Relaxed structures: Li2CdSiSe2STe

Biaxial strain was applied to Li2CdSiSe2STe in the (001) plane. Positive strain is tensile. Indices refer to the conventional cell of the ordered crystal (Cm). The atoms and the rest of the lattice relaxed, so that the only stress is the imposed one.

Li2CdSiSe2STe (Cm), +0.8% biaxial strain in the (001) plane, relaxed in r2SCAN:
{"group": "Cm", "cell": {"a": 8.286, "b": 8.237, "c": 6.999, "beta": 124.46}, "sites": [["Cd", "2a", 0.0011, 0.5, 0.5138], ["Li", "4b", 0.4972, 0.2816, 0.0067], ["S", "2a", 0.1225, 0, 0.2902], ["Se", "4b", 0.1304, 0.2195, 0.7585], ["Si", "2a", 0.0249, 0, 0.5149], ["Te", "2a", 0.1572, 0.5, 0.2426]]}

Li2CdSiSe2STe (Cm), +0.8% biaxial strain in the (001) plane, relaxed in PBEsol:
{"group": "Cm", "cell": {"a": 8.208, "b": 8.155, "c": 6.938, "beta": 124.3}, "sites": [["Cd", "2a", 0.0037, 0.5, 0.5134], ["Li", "4b", 0.495, 0.2836, 0.0072], ["S", "2a", 0.1264, 0, 0.2901], ["Se", "4b", 0.13, 0.2212, 0.7611], ["Si", "2a", 0.0252, 0, 0.5146], ["Te", "2a", 0.1555, 0.5, 0.2371]]}

Li2CdSiSe2STe (Cm), +1.6% biaxial strain in the (001) plane, relaxed in r2SCAN:
{"group": "Cm", "cell": {"a": 8.352, "b": 8.302, "c": 6.971, "beta": 124.98}, "sites": [["Cd", "2a", 0.0008, 0.5, 0.5137], ["Li", "4b", 0.4973, 0.2811, 0.0065], ["S", "2a", 0.1217, 0, 0.2896], ["Se", "4b", 0.1308, 0.2191, 0.7591], ["Si", "2a", 0.0251, 0, 0.515], ["Te", "2a", 0.1571, 0.5, 0.2422]]}

Li2CdSiSe2STe (Cm), +1.6% biaxial strain in the (001) plane, relaxed in PBEsol:
{"group": "Cm", "cell": {"a": 8.273, "b": 8.22, "c": 6.91, "beta": 124.85}, "sites": [["Cd", "2a", 0.0032, 0.5, 0.5134], ["Li", "4b", 0.4954, 0.283, 0.0069], ["S", "2a", 0.1254, 0, 0.2894], ["Se", "4b", 0.1306, 0.2209, 0.7619], ["Si", "2a", 0.0253, 0, 0.5147], ["Te", "2a", 0.155, 0.5, 0.2366]]}

Li2CdSiSe2STe (Cm), +2.4% biaxial strain in the (001) plane, relaxed in r2SCAN:
{"group": "Cm", "cell": {"a": 8.418, "b": 8.368, "c": 6.941, "beta": 125.5}, "sites": [["Cd", "2a", 0.0005, 0.5, 0.5136], ["Li", "4b", 0.4974, 0.2806, 0.0063], ["S", "2a", 0.121, 0, 0.2889], ["Se", "4b", 0.1312, 0.2188, 0.7599], ["Si", "2a", 0.0252, 0, 0.5151], ["Te", "2a", 0.1569, 0.5, 0.2417]]}

Li2CdSiSe2STe (Cm), +2.4% biaxial strain in the (001) plane, relaxed in PBEsol:
{"group": "Cm", "cell": {"a": 8.338, "b": 8.285, "c": 6.88, "beta": 125.4}, "sites": [["Cd", "2a", 0.0028, 0.5, 0.5135], ["Li", "4b", 0.4956, 0.2824, 0.0067], ["S", "2a", 0.1245, 0, 0.2887], ["Se", "4b", 0.1311, 0.2205, 0.7627], ["Si", "2a", 0.0254, 0, 0.5148], ["Te", "2a", 0.1547, 0.5, 0.236]]}

Li2CdSiSe2STe (Cm), +2.4% biaxial strain in the (001) plane, other dimensions held, relaxed in r2SCAN:
{"group": "Cm", "cell": {"a": 8.417, "b": 8.368, "c": 7.079, "beta": 124.59}, "sites": [["Cd", "2a", 0, 0.5, 0.5131], ["Li", "4b", 0.498, 0.2804, 0.007], ["S", "2a", 0.1223, 0, 0.2928], ["Se", "4b", 0.1288, 0.2186, 0.7549], ["Si", "2a", 0.0252, 0, 0.5152], ["Te", "2a", 0.1599, 0.5, 0.247]]}

Li2CdSiSe2STe (Cm), +2.4% biaxial strain in the (001) plane, other dimensions held, relaxed in PBEsol:
{"group": "Cm", "cell": {"a": 8.338, "b": 8.285, "c": 7.017, "beta": 124.4}, "sites": [["Cd", "2a", 0.0017, 0.5, 0.5129], ["Li", "4b", 0.4963, 0.2822, 0.0074], ["S", "2a", 0.1255, 0, 0.2921], ["Se", "4b", 0.1289, 0.2204, 0.7574], ["Si", "2a", 0.0253, 0, 0.5149], ["Te", "2a", 0.1581, 0.5, 0.2424]]}
